Relaxed structures: MgHgZn2S4

In MgHgZn2S4, every S atom was replaced by Se or Te. Each began in the structure of MgHgZn2S4, and the atoms and the lattice relaxed within its symmetry.

MgHgZn2S4 (P3m1), relaxed in r2SCAN (our DFT code):
{"group": "P3m1", "cell": {"a": 3.932, "c": 13.054}, "sites": [["Hg", "1b", "1/3", "2/3", 0.0118], ["Mg", "1a", 0, 0, 0.7389], ["S", "1a", 0, 0, 0.9258], ["S", "1b", "1/3", "2/3", 0.2049], ["S", "1b", "1/3", "2/3", 0.6736], ["S", "1c", "2/3", "1/3", 0.4393], ["Zn", "1b", "1/3", "2/3", 0.4953], ["Zn", "1c", "2/3", "1/3", 0.2604]]}

MgHgZn2S4 (P3m1), relaxed in AM05 (VASP):
{"group": "P3m1", "cell": {"a": 3.928, "c": 12.996}, "sites": [["Hg", "1b", "1/3", "2/3", 0.0114], ["Mg", "1a", 0, 0, 0.7393], ["S", "1a", 0, 0, 0.9275], ["S", "1b", "1/3", "2/3", 0.2047], ["S", "1b", "1/3", "2/3", 0.6734], ["S", "1c", "2/3", "1/3", 0.4392], ["Zn", "1b", "1/3", "2/3", 0.4947], ["Zn", "1c", "2/3", "1/3", 0.2598]]}

MgHgZn2S4 (P3m1), relaxed in LDA (CP2K):
{"group": "P3m1", "cell": {"a": 3.882, "c": 12.889}, "sites": [["Hg", "1b", "1/3", "2/3", 0.0128], ["Mg", "1a", 0, 0, 0.7393], ["S", "1a", 0, 0, 0.9287], ["S", "1b", "1/3", "2/3", 0.2056], ["S", "1b", "1/3", "2/3", 0.6713], ["S", "1c", "2/3", "1/3", 0.4389], ["Zn", "1b", "1/3", "2/3", 0.4934], ["Zn", "1c", "2/3", "1/3", 0.2599]]}

MgHgZn2Se4 (P3m1), relaxed in PBEsol (our DFT code):
{"group": "P3m1", "cell": {"a": 4.107, "c": 13.599}, "sites": [["Hg", "1b", "1/3", "2/3", 0.0112], ["Mg", "1a", 0, 0, 0.7404], ["Se", "1a", 0, 0, 0.9295], ["Se", "1b", "1/3", "2/3", 0.2036], ["Se", "1b", "1/3", "2/3", 0.6735], ["Se", "1c", "2/3", "1/3", 0.4388], ["Zn", "1b", "1/3", "2/3", 0.4944], ["Zn", "1c", "2/3", "1/3", 0.2587]]}

MgHgZn2Se4 (P3m1), relaxed in AM05 (VASP):
{"group": "P3m1", "cell": {"a": 4.127, "c": 13.633}, "sites": [["Hg", "1b", "1/3", "2/3", 0.0106], ["Mg", "1a", 0, 0, 0.7403], ["Se", "1a", 0, 0, 0.9295], ["Se", "1b", "1/3", "2/3", 0.2035], ["Se", "1b", "1/3", "2/3", 0.674], ["Se", "1c", "2/3", "1/3", 0.439], ["Zn", "1b", "1/3", "2/3", 0.4946], ["Zn", "1c", "2/3", "1/3", 0.2586]]}

MgHgZn2Se4 (P3m1), relaxed in LDA (CP2K):
{"group": "P3m1", "cell": {"a": 4.078, "c": 13.512}, "sites": [["Hg", "1b", "1/3", "2/3", 0.0115], ["Mg", "1a", 0, 0, 0.7414], ["Se", "1a", 0, 0, 0.9305], ["Se", "1b", "1/3", "2/3", 0.2038], ["Se", "1b", "1/3", "2/3", 0.6727], ["Se", "1c", "2/3", "1/3", 0.4384], ["Zn", "1b", "1/3", "2/3", 0.4934], ["Zn", "1c", "2/3", "1/3", 0.2583]]}

MgHgZn2Te4 (P3m1), relaxed in PBEsol (our DFT code):
{"group": "P3m1", "cell": {"a": 4.415, "c": 14.616}, "sites": [["Hg", "1b", "1/3", "2/3", 0.0106], ["Mg", "1a", 0, 0, 0.7434], ["Te", "1a", 0, 0, 0.9342], ["Te", "1b", "1/3", "2/3", 0.2011], ["Te", "1b", "1/3", "2/3", 0.6732], ["Te", "1c", "2/3", "1/3", 0.4375], ["Zn", "1b", "1/3", "2/3", 0.4934], ["Zn", "1c", "2/3", "1/3", 0.2565]]}

MgHgZn2Te4 (P3m1), relaxed in AM05 (VASP):
{"group": "P3m1", "cell": {"a": 4.437, "c": 14.662}, "sites": [["Hg", "1b", "1/3", "2/3", 0.0101], ["Mg", "1a", 0, 0, 0.7434], ["Te", "1a", 0, 0, 0.9343], ["Te", "1b", "1/3", "2/3", 0.2009], ["Te", "1b", "1/3", "2/3", 0.6736], ["Te", "1c", "2/3", "1/3", 0.4376], ["Zn", "1b", "1/3", "2/3", 0.4937], ["Zn", "1c", "2/3", "1/3", 0.2565]]}

MgHgZn2Te4 (P3m1), relaxed in LDA (CP2K):
{"group": "P3m1", "cell": {"a": 4.387, "c": 14.545}, "sites": [["Hg", "1b", "1/3", "2/3", 0.0111], ["Mg", "1a", 0, 0, 0.7441], ["Te", "1a", 0, 0, 0.9347], ["Te", "1b", "1/3", "2/3", 0.2014], ["Te", "1b", "1/3", "2/3", 0.6724], ["Te", "1c", "2/3", "1/3", 0.4372], ["Zn", "1b", "1/3", "2/3", 0.4927], ["Zn", "1c", "2/3", "1/3", 0.2564]]}

MgHgZn2Se4 (P3m1), held on the lattice of MgHgZn2S4, relaxed in r2SCAN (our DFT code):
{"group": "P3m1", "cell": {"a": 3.932, "c": 13.055}, "sites": [["Hg", "1b", "1/3", "2/3", 0.0136], ["Mg", "1a", 0, 0, 0.739], ["Se", "1a", 0, 0, 0.9248], ["Se", "1b", "1/3", "2/3", 0.2055], ["Se", "1b", "1/3", "2/3", 0.6739], ["Se", "1c", "2/3", "1/3", 0.4396], ["Zn", "1b", "1/3", "2/3", 0.4944], ["Zn", "1c", "2/3", "1/3", 0.2591]]}

MgHgZn2Se4 (P3m1), held on the lattice of MgHgZn2S4, relaxed in PBEsol (our DFT code):
{"group": "P3m1", "cell": {"a": 3.911, "c": 12.972}, "sites": [["Hg", "1b", "1/3", "2/3", 0.0139], ["Mg", "1a", 0, 0, 0.7395], ["Se", "1a", 0, 0, 0.926], ["Se", "1b", "1/3", "2/3", 0.2058], ["Se", "1b", "1/3", "2/3", 0.6732], ["Se", "1c", "2/3", "1/3", 0.4395], ["Zn", "1b", "1/3", "2/3", 0.4935], ["Zn", "1c", "2/3", "1/3", 0.2587]]}

MgHgZn2Se4 (P3m1), held on the lattice of MgHgZn2S4, relaxed in AM05 (VASP):
{"group": "P3m1", "cell": {"a": 3.928, "c": 12.996}, "sites": [["Hg", "1b", "1/3", "2/3", 0.0133], ["Mg", "1a", 0, 0, 0.7394], ["Se", "1a", 0, 0, 0.9262], ["Se", "1b", "1/3", "2/3", 0.2058], ["Se", "1b", "1/3", "2/3", 0.6735], ["Se", "1c", "2/3", "1/3", 0.4397], ["Zn", "1b", "1/3", "2/3", 0.4935], ["Zn", "1c", "2/3", "1/3", 0.2586]]}

MgHgZn2Se4 (P3m1), held on the lattice of MgHgZn2S4, relaxed in LDA (CP2K):
{"group": "P3m1", "cell": {"a": 3.882, "c": 12.889}, "sites": [["Hg", "1b", "1/3", "2/3", 0.0141], ["Mg", "1a", 0, 0, 0.7399], ["Se", "1a", 0, 0, 0.9265], ["Se", "1b", "1/3", "2/3", 0.2061], ["Se", "1b", "1/3", "2/3", 0.6725], ["Se", "1c", "2/3", "1/3", 0.4395], ["Zn", "1b", "1/3", "2/3", 0.4928], ["Zn", "1c", "2/3", "1/3", 0.2587]]}
